Crystal record: ZrSi7C5Ge3 (Pm)

This crystal was derived from SnSi7C5Ge3 (Pm; itself made from SiC by substitution) by replacing Sn by Zr.

The geometry is from PBEsol (VASP, 520 eV cutoff) under symmetry constraints. Values from the machine-learned potential PET-OMat-S follow a separate relaxation.

Computing times, on virtual CPUs of a shared server
Method | k-points | One run
PBEsol (VASP) | 6×10×3 | 3 min on 4 CPUs
LAK (VASP) | 6×10×3 | 5.7 min on 4 CPUs
PET-OMat-S | n/a | under 1 s on 1 CPU
One run is the wall time to compute the 16-atom cell from scratch, at fixed geometry with those k-points, plus any analysis of its bands, orbitals and charges, which differs between methods.

An atom moved by 1.5 Å as the cell relaxed, so its bonds may not be those that it was built with. The density of states is a broadened average over interpolated bands, and can be 20% or more from the value at the Fermi level itself. The formation energy's elemental references include diamond-cubic C.

The crystal is monoclinic (Pm). Its primitive cell in extended XYZ format, in Å:
16
Lattice="-1.0282 5.7792 0 0 0 -3.0919 -10.9004 -6.2852 0" pbc="T T T"
C -10.605 -5.49 0
C -8.978 -0.317 -1.546
C -6.414 -0.967 0
C -2.068 0.339 -1.546
C -8.549 -3.248 0
Si -9.246 -2.304 -1.546
Si -6.716 -2.796 0
Si -1.068 -0.569 0
Si -9.777 0.506 0
Si -7.072 -0.136 -1.546
Si -4.534 -0.904 0
Si -0.538 1.438 -1.546
Ge -0.717 3.731 -1.546
Ge -6.108 2.059 -1.546
Ge -3.398 1.19 0
Zr -3.678 3.675 -1.546

Property | Method and value
Formation energy (eV/atom) | PBEsol gives 0.071, PET-OMat-S gives 0.115
Volume per atom (Å³) | PBEsol gives 13.42, PET-OMat-S gives 13.75
Bulk modulus (GPa) | PET-OMat-S gives 125
Density of states within 0.4 eV of E_F (states/eV per atom) | PBEsol gives 0.13

It has no band gap in PBEsol. The tight-binding model GFN1-xTB has no result, as it failed a test of convergence.

At 0 K, PET-OMat-S finds it unstable, with imaginary vibration in a supercell of 32 atoms (down to 87i cm⁻¹). In PBEsol it is unstable against its elements.